Relaxed structures: MgTiO3

In MgTiO3, a fraction x of the Mg atoms was replaced by Ge. Every composition used one cell of 10 atoms with 2 of these sites, and the atoms and the lattice relaxed.

GeTiO3 (R-3), unstable to distortion according to a learned potential, relaxed in PBEsol (VASP):
{"group": "R-3", "cell": {"a": 4.98, "c": 19.57}, "sites": [["Ge", "6c", 0, 0, 0.396], ["O", "18f", 0.0021, 0.66, 0.5543], ["Ti", "6c", 0, 0, 0.1722]]}
